Relaxed structures: NiSn2

One point defect at a time was put into NiSn2: Sn-on-Ni antisite; Sn interstitial; H interstitial. The perfect cell has 24 atoms. Its lattice was held, and the atoms relaxed.

NiSn2 (Fm-3m), relaxed in r2SCAN+SOC (our DFT code):
{"group": "Fm-3m", "cell": {"a": 6.224}, "sites": [["Ni", "4a", 0, 0, 0], ["Sn", "8c", 0.25, 0.25, 0.25]]}

NiSn2 (Fm-3m), relaxed in optB88-vdW (CP2K):
{"group": "Fm-3m", "cell": {"a": 6.402}, "sites": [["Ni", "4a", 0, 0, 0], ["Sn", "8c", 0.25, 0.25, 0.25]]}

A neutral Sn-on-Ni antisite in NiSn2 (Fm-3m), 24-atom cell, relaxed in r2SCAN (our DFT code):
{"group": "Fm-3m", "cell": {"a": 12.453}, "sites": [["Ni", "4b", 0, 0, 0.5], ["Ni", "24d", 0, 0.25, 0.25], ["Sn", "4a", 0, 0, 0], ["Sn", "32f", 0.1228, 0.1228, 0.3772], ["Sn", "32f", 0.1344, 0.1344, 0.1344]]}

A neutral Sn-on-Ni antisite in NiSn2 (Fm-3m), 24-atom cell, relaxed in PBEsol (our DFT code):
{"group": "Fm-3m", "cell": {"a": 12.397}, "sites": [["Ni", "4b", 0, 0, 0.5], ["Ni", "24d", 0, 0.25, 0.25], ["Sn", "4a", 0, 0, 0], ["Sn", "32f", 0.1228, 0.1228, 0.3772], ["Sn", "32f", 0.1345, 0.1345, 0.1345]]}

A neutral Sn-on-Ni antisite in NiSn2 (Fm-3m), 24-atom cell, relaxed in r2SCAN+SOC (our DFT code):
{"group": "Fm-3m", "cell": {"a": 12.449}, "sites": [["Ni", "4b", 0, 0, 0.5], ["Ni", "24d", 0, 0.25, 0.25], ["Sn", "4a", 0, 0, 0], ["Sn", "32f", 0.1228, 0.1228, 0.3772], ["Sn", "32f", 0.1344, 0.1344, 0.1344]]}

A neutral Sn-on-Ni antisite in NiSn2 (Fm-3m), 24-atom cell, relaxed in optB88-vdW (CP2K):
{"group": "Fm-3m", "cell": {"a": 12.805}, "sites": [["Ni", "4b", 0, 0, 0.5], ["Ni", "24d", 0, 0.25, 0.25], ["Sn", "4a", 0, 0, 0], ["Sn", "32f", 0.1227, 0.1227, 0.3773], ["Sn", "32f", 0.1346, 0.1346, 0.1346]]}

A neutral Sn interstitial in NiSn2 (Fm-3m), 24-atom cell, relaxed in r2SCAN (our DFT code):
{"group": "I4mm", "cell": {"a": 8.805, "c": 12.453}, "sites": [["Ni", "2a", 0, 0, 0.6739], ["Ni", "2a", 0, 0, 0.9978], ["Ni", "4b", 0, 0.5, 0.493], ["Ni", "8c", 0.2471, 0.2471, 0.7436], ["Sn", "2a", 0, 0, 0.4764], ["Sn", "8d", 0, 0.2427, 0.8717], ["Sn", "8d", 0, 0.2439, 0.118], ["Sn", "8d", 0, 0.2749, 0.3578], ["Sn", "8d", 0, 0.2774, 0.6255]]}

A neutral Sn interstitial in NiSn2 (Fm-3m), 24-atom cell, relaxed in PBEsol (our DFT code):
{"group": "I4mm", "cell": {"a": 8.766, "c": 12.397}, "sites": [["Ni", "2a", 0, 0, 0.6838], ["Ni", "2a", 0, 0, 0.9984], ["Ni", "4b", 0, 0.5, 0.4915], ["Ni", "8c", 0.2463, 0.2463, 0.7429], ["Sn", "2a", 0, 0, 0.4809], ["Sn", "8d", 0, 0.2424, 0.8712], ["Sn", "8d", 0, 0.244, 0.1174], ["Sn", "8d", 0, 0.2735, 0.3572], ["Sn", "8d", 0, 0.2778, 0.6249]]}

A neutral Sn interstitial in NiSn2 (Fm-3m), 24-atom cell, relaxed in r2SCAN+SOC (our DFT code):
{"group": "I4mm", "cell": {"a": 8.803, "c": 12.449}, "sites": [["Ni", "2a", 0, 0, 0.6733], ["Ni", "2a", 0, 0, 0.9977], ["Ni", "4b", 0, 0.5, 0.4931], ["Ni", "8c", 0.2472, 0.2472, 0.7436], ["Sn", "2a", 0, 0, 0.476], ["Sn", "8d", 0, 0.2427, 0.8718], ["Sn", "8d", 0, 0.2439, 0.118], ["Sn", "8d", 0, 0.275, 0.3578], ["Sn", "8d", 0, 0.2773, 0.6255]]}

A neutral Sn interstitial in NiSn2 (Fm-3m), 24-atom cell, relaxed in optB88-vdW (CP2K):
{"group": "I4mm", "cell": {"a": 9.054, "c": 12.805}, "sites": [["Ni", "2a", 0, 0, 0.6563], ["Ni", "2a", 0, 0, 0.9988], ["Ni", "4b", 0, 0.5, 0.4987], ["Ni", "8c", 0.2451, 0.2451, 0.7445], ["Sn", "2a", 0, 0, 0.4623], ["Sn", "8d", 0, 0.2416, 0.8731], ["Sn", "8d", 0, 0.2429, 0.1194], ["Sn", "8d", 0, 0.2767, 0.6265], ["Sn", "8d", 0, 0.2816, 0.3579]]}

A neutral H interstitial in NiSn2 (Fm-3m), 24-atom cell, relaxed in r2SCAN (our DFT code):
{"group": "I4mm", "cell": {"a": 8.805, "c": 12.453}, "sites": [["H", "2a", 0, 0, 0.3736], ["Ni", "2a", 0, 0, 0.0022], ["Ni", "2a", 0, 0, 0.4923], ["Ni", "4b", 0, 0.5, 0.0044], ["Ni", "8c", 0.249, 0.249, 0.7516], ["Sn", "8d", 0, 0.2475, 0.877], ["Sn", "8d", 0, 0.2487, 0.6252], ["Sn", "8d", 0, 0.2499, 0.1267], ["Sn", "8d", 0, 0.2614, 0.3743]]}

A neutral H interstitial in NiSn2 (Fm-3m), 24-atom cell, relaxed in PBEsol (our DFT code):
{"group": "I4mm", "cell": {"a": 8.766, "c": 12.397}, "sites": [["H", "2a", 0, 0, 0.3729], ["Ni", "2a", 0, 0, 0.0023], ["Ni", "2a", 0, 0, 0.4937], ["Ni", "4b", 0, 0.5, 0.0043], ["Ni", "8c", 0.249, 0.249, 0.7515], ["Sn", "8d", 0, 0.2475, 0.877], ["Sn", "8d", 0, 0.2489, 0.6254], ["Sn", "8d", 0, 0.2499, 0.1267], ["Sn", "8d", 0, 0.2611, 0.3744]]}

A neutral H interstitial in NiSn2 (Fm-3m), 24-atom cell, relaxed in r2SCAN+SOC (our DFT code):
{"group": "I4mm", "cell": {"a": 8.803, "c": 12.449}, "sites": [["H", "2a", 0, 0, 0.3735], ["Ni", "2a", 0, 0, 0.0022], ["Ni", "2a", 0, 0, 0.4921], ["Ni", "4b", 0, 0.5, 0.0045], ["Ni", "8c", 0.249, 0.249, 0.7516], ["Sn", "8d", 0, 0.2475, 0.8771], ["Sn", "8d", 0, 0.2487, 0.6252], ["Sn", "8d", 0, 0.2498, 0.1267], ["Sn", "8d", 0, 0.2615, 0.3743]]}

A neutral H interstitial in NiSn2 (Fm-3m), 24-atom cell, relaxed in optB88-vdW (CP2K):
{"group": "I4mm", "cell": {"a": 9.054, "c": 12.805}, "sites": [["H", "2a", 0, 0, 0.373], ["Ni", "2a", 0, 0, 0.0034], ["Ni", "2a", 0, 0, 0.4896], ["Ni", "4b", 0, 0.5, 0.0061], ["Ni", "8c", 0.2484, 0.2484, 0.7511], ["Sn", "8d", 0, 0.2469, 0.8774], ["Sn", "8d", 0, 0.2479, 0.6249], ["Sn", "8d", 0, 0.25, 0.1271], ["Sn", "8d", 0, 0.2631, 0.3742]]}
